Relaxed structures: Cs2LiAlCl6

In Cs2LiAlCl6, one Al atom in 4 was replaced by Si, Cd or Pb. All runs used one cell of 40 atoms, in which the atoms and the lattice relaxed.

Cs2LiAlCl6 (Fm-3m), relaxed in r2SCAN (VASP):
{"group": "Fm-3m", "cell": {"a": 10.081}, "sites": [["Al", "4b", 0, 0, 0.5], ["Cl", "24e", 0, 0, 0.2666], ["Cs", "8c", 0.25, 0.25, 0.25], ["Li", "4a", 0, 0, 0]]}

Si substituting for Al in Cs2LiAlCl6 (Fm-3m), 1 in 4, spin-polarized, relaxed in r2SCAN (VASP):
{"group": "Pm-3m", "cell": {"a": 10.098}, "sites": [["Al", "3d", 0, 0, 0.5], ["Cl", "6e", 0, 0, 0.2666], ["Cl", "6f", 0.262, 0.5, 0.5], ["Cl", "12h", 0, 0.2328, 0.5], ["Cs", "8g", 0.2496, 0.2496, 0.2496], ["Li", "1a", 0, 0, 0], ["Li", "3c", 0, 0.5, 0.5], ["Si", "1b", 0.5, 0.5, 0.5]]}

Si substituting for Al in Cs2LiAlCl6 (Fm-3m), 1 in 4, spin-polarized, relaxed in PBEsol (GPAW):
{"group": "Pm-3m", "cell": {"a": 9.985}, "sites": [["Al", "3d", 0, 0, 0.5], ["Cl", "6e", 0, 0, 0.2646], ["Cl", "6f", 0.2613, 0.5, 0.5], ["Cl", "12h", 0, 0.2349, 0.5], ["Cs", "8g", 0.2496, 0.2496, 0.2496], ["Li", "1a", 0, 0, 0], ["Li", "3c", 0, 0.5, 0.5], ["Si", "1b", 0.5, 0.5, 0.5]]}

Cd substituting for Al in Cs2LiAlCl6 (Fm-3m), 1 in 4, spin-polarized, relaxed in r2SCAN (VASP):
{"group": "Pm-3m", "cell": {"a": 10.17}, "sites": [["Al", "3d", 0, 0, 0.5], ["Cd", "1b", 0.5, 0.5, 0.5], ["Cl", "6e", 0, 0, 0.2663], ["Cl", "6f", 0.2393, 0.5, 0.5], ["Cl", "12h", 0, 0.2288, 0.5], ["Cs", "8g", 0.2508, 0.2508, 0.2508], ["Li", "1a", 0, 0, 0], ["Li", "3c", 0, 0.5, 0.5]]}

Cd substituting for Al in Cs2LiAlCl6 (Fm-3m), 1 in 4, spin-polarized, relaxed in PBEsol (GPAW):
{"group": "Pm-3m", "cell": {"a": 10.054}, "sites": [["Al", "3d", 0, 0, 0.5], ["Cd", "1b", 0.5, 0.5, 0.5], ["Cl", "6e", 0, 0, 0.2646], ["Cl", "6f", 0.2403, 0.5, 0.5], ["Cl", "12h", 0, 0.2313, 0.5], ["Cs", "8g", 0.2507, 0.2507, 0.2507], ["Li", "1a", 0, 0, 0], ["Li", "3c", 0, 0.5, 0.5]]}

Pb substituting for Al in Cs2LiAlCl6 (Fm-3m), 1 in 4, spin-polarized, relaxed in r2SCAN (VASP):
{"group": "Pm-3m", "cell": {"a": 10.219}, "sites": [["Al", "3d", 0, 0, 0.5], ["Cl", "6e", 0, 0, 0.2664], ["Cl", "6f", 0.2372, 0.5, 0.5], ["Cl", "12h", 0, 0.229, 0.5], ["Cs", "8g", 0.2465, 0.2465, 0.2465], ["Li", "1a", 0, 0, 0], ["Li", "3c", 0, 0.5, 0.5], ["Pb", "1b", 0.5, 0.5, 0.5]]}

Pb substituting for Al in Cs2LiAlCl6 (Fm-3m), 1 in 4, spin-polarized, relaxed in PBEsol (GPAW):
{"group": "Pm-3m", "cell": {"a": 10.111}, "sites": [["Al", "3d", 0, 0, 0.5], ["Cl", "6e", 0, 0, 0.2649], ["Cl", "6f", 0.2372, 0.5, 0.5], ["Cl", "12h", 0, 0.2311, 0.5], ["Cs", "8g", 0.2465, 0.2465, 0.2465], ["Li", "1a", 0, 0, 0], ["Li", "3c", 0, 0.5, 0.5], ["Pb", "1b", 0.5, 0.5, 0.5]]}
